Relaxed structures: Sn4GeS4Se6

Sheets with different numbers of layers were taken from layered Sn4GeS4Se6, stacked as in the bulk. Each sheet stands free in vacuum, and its atoms and in-plane lattice relaxed.

Sn4GeS4Se6 (Cm), relaxed in rVV10:
{"group": "Cm", "cell": {"a": 23.153, "b": 3.818, "c": 8.884, "beta": 106.61}, "sites": [["Ge", "2a", 0.1008, 0.5, 0.7985], ["S", "2a", 0.0176, 0.5, 0.218], ["S", "2a", 0.2095, 0.5, 0.8155], ["S", "2a", 0.2858, 0, 0.1811], ["S", "2a", 0.3852, 0.5, 0.9872], ["Se", "2a", 0.0776, 0, 0.5801], ["Se", "2a", 0.123, 0, 0.0155], ["Se", "2a", 0.1782, 0.5, 0.3647], ["Se", "2a", 0.3185, 0, 0.6328], ["Se", "2a", 0.4215, 0.5, 0.4303], ["Se", "2a", 0.4823, 0, 0.775], ["Sn", "2a", 0.0022, 0, 0.0051], ["Sn", "2a", 0.1974, 0, 0.6023], ["Sn", "2a", 0.2994, 0.5, 0.3958], ["Sn", "2a", 0.4009, 0, 0.198]]}

Sn4GeS4Se6 (Cm), relaxed in r2SCAN+D3(BJ)-ATM:
{"group": "Cm", "cell": {"a": 22.971, "b": 3.721, "c": 8.906, "beta": 103.34}, "sites": [["Ge", "2a", 0.4, 0, 0.2025], ["S", "2a", 0.112, 0, 0.0053], ["S", "2a", 0.2113, 0.5, 0.8091], ["S", "2a", 0.2938, 0, 0.1929], ["S", "2a", 0.4847, 0, 0.7908], ["Se", "2a", 0.0141, 0.5, 0.2183], ["Se", "2a", 0.0808, 0, 0.5774], ["Se", "2a", 0.1845, 0.5, 0.3747], ["Se", "2a", 0.3185, 0, 0.6257], ["Se", "2a", 0.3807, 0.5, 0.9947], ["Se", "2a", 0.42, 0.5, 0.4108], ["Sn", "2a", 0.0985, 0.5, 0.8005], ["Sn", "2a", 0.1999, 0, 0.6016], ["Sn", "2a", 0.3031, 0.5, 0.3993], ["Sn", "2a", 0.498, 0.5, 0.9965]]}

A sheet of Sn4GeS4Se6 (Cm), 1 layer, relaxed in r2SCAN+D3(BJ):
15
Lattice="16.1328 -0.0047 0 -0.428 3.6963 0 0 0 16.3024" pbc="T T F"
Se 11.475 3.202 6.401
Se 8.36 0.968 6.528
S 14.935 1.729 6.619
Se 2.268 0.263 6.691
S 4.947 2.446 6.876
Sn 12.778 1.48 8.001
Sn 0.017 0.002 8.105
Sn 9.35 2.956 8.06
Ge 2.974 2.217 8.242
Sn 6.302 0.73 8.26
S 10.677 1.236 9.464
S 13.559 3.443 9.481
Se 0.877 1.975 9.71
Se 4.127 0.478 9.783
Se 7.288 2.717 9.789

A sheet of Sn4GeS4Se6 (Cm), 1 layer, relaxed in rVV10:
15
Lattice="16.4492 -0.0069 0 -0.4369 3.773 0 0 0 16.3024" pbc="T T F"
Se 11.701 3.267 6.359
Se 8.521 0.987 6.485
S 15.229 1.764 6.593
Se 2.311 0.268 6.651
S 5.042 2.496 6.846
Sn 13.029 1.509 7.999
Sn 0.016 0.002 8.108
Sn 9.535 3.016 8.057
Ge 3.033 2.263 8.244
Sn 6.426 0.744 8.26
S 10.887 1.261 9.49
S 13.82 3.512 9.508
Se 4.212 0.488 9.83
Se 0.889 2.015 9.757
Se 7.435 2.773 9.827

A sheet of Sn4GeS4Se6 (Cm), 1 layer, relaxed in r2SCAN+D3(BJ)-ATM:
15
Lattice="16.1377 -0.0046 0 -0.4282 3.6973 0 0 0 16.3024" pbc="T T F"
Se 11.479 3.203 6.403
Se 8.363 0.968 6.529
S 14.939 1.73 6.62
Se 2.269 0.263 6.691
S 4.949 2.447 6.876
Sn 12.782 1.48 8.002
Sn 0.017 0.002 8.104
Sn 9.353 2.957 8.061
Ge 2.975 2.218 8.241
Sn 6.304 0.73 8.259
S 10.68 1.237 9.465
S 13.563 3.444 9.481
Se 0.878 1.975 9.709
Se 4.128 0.478 9.781
Se 7.289 2.718 9.788

A sheet of Sn4GeS4Se6 (Cm), 2 layers, relaxed in r2SCAN+D3(BJ):
30
Lattice="16.1512 -0.0029 0 -0.4281 3.6969 0 0 0 22.282" pbc="T T F"
Se 11.506 3.206 6.37
Se 8.422 0.975 6.462
S 14.944 1.731 6.545
Se 2.28 0.264 6.568
S 4.982 2.45 6.743
Sn 0.032 0.004 8.006
Sn 12.805 1.483 7.97
Sn 9.384 2.96 8.026
Sn 6.332 0.733 8.135
Ge 3.003 2.221 8.104
S 10.706 1.24 9.438
S 13.605 3.449 9.43
Se 4.155 0.481 9.644
Se 0.904 1.978 9.591
Se 7.288 2.717 9.696
Se 2.108 0.244 12.573
Se 14.751 1.708 12.593
Se 8.59 0.995 12.706
S 5.097 2.464 12.72
S 11.29 3.181 12.848
Sn 6.353 0.736 14.169
Sn 12.641 1.464 14.236
Sn 2.969 2.217 14.175
Ge 9.318 2.952 14.234
Sn 15.689 3.69 14.18
S 4.218 0.488 15.617
S 0.847 1.971 15.608
Se 7.239 2.712 15.746
Se 10.474 1.213 15.767
Se 13.578 3.446 15.817

A sheet of Sn4GeS4Se6 (Cm), 2 layers, relaxed in rVV10:
30
Lattice="16.5244 -0.0047 0 -0.4384 3.7857 0 0 0 22.282" pbc="T T F"
Se 11.751 3.279 6.403
Se 8.607 0.997 6.51
Se 2.324 0.269 6.619
S 15.278 1.769 6.591
S 5.081 2.507 6.8
Sn 13.086 1.515 8.037
Sn 0.013 0.002 8.081
Sn 9.596 3.029 8.114
Sn 6.468 0.749 8.211
Ge 3.065 2.273 8.197
S 10.953 1.268 9.546
S 13.892 3.527 9.526
Se 0.888 2.021 9.718
Se 4.258 0.493 9.779
Se 7.452 2.781 9.82
Se 2.172 0.251 12.476
Se 15.106 1.749 12.466
Se 8.803 1.019 12.569
S 5.222 2.523 12.621
S 11.568 3.258 12.717
Sn 6.515 0.754 14.091
Sn 12.942 1.499 14.136
Sn 3.048 2.271 14.124
Ge 9.553 3.024 14.134
Sn 16.058 3.778 14.108
S 4.333 0.502 15.576
S 0.872 2.019 15.567
Se 10.734 1.243 15.714
Se 7.415 2.777 15.702
Se 13.896 3.527 15.765

A sheet of Sn4GeS4Se6 (Cm), 2 layers, relaxed in r2SCAN+D3(BJ)-ATM:
30
Lattice="16.1606 -0.003 0 -0.4284 3.6993 0 0 0 22.282" pbc="T T F"
Se 11.511 3.207 6.342
Se 8.424 0.976 6.437
Se 2.281 0.264 6.544
S 14.953 1.732 6.517
S 4.984 2.452 6.722
Sn 12.812 1.484 7.94
Sn 0.031 0.004 7.978
Sn 9.388 2.962 7.998
Sn 6.335 0.734 8.113
Ge 3.004 2.222 8.081
S 10.712 1.241 9.409
S 13.612 3.451 9.4
Se 4.156 0.481 9.622
Se 0.903 1.979 9.565
Se 7.293 2.719 9.672
Se 2.109 0.244 12.589
Se 14.755 1.709 12.619
Se 8.597 0.996 12.736
S 5.105 2.466 12.743
S 11.297 3.183 12.884
Sn 6.358 0.736 14.195
Sn 2.972 2.219 14.191
Sn 15.699 3.692 14.201
Sn 12.649 1.465 14.271
Ge 9.324 2.954 14.266
S 4.219 0.489 15.635
S 0.851 1.973 15.626
Se 10.48 1.214 15.801
Se 7.242 2.713 15.773
Se 13.591 3.448 15.846
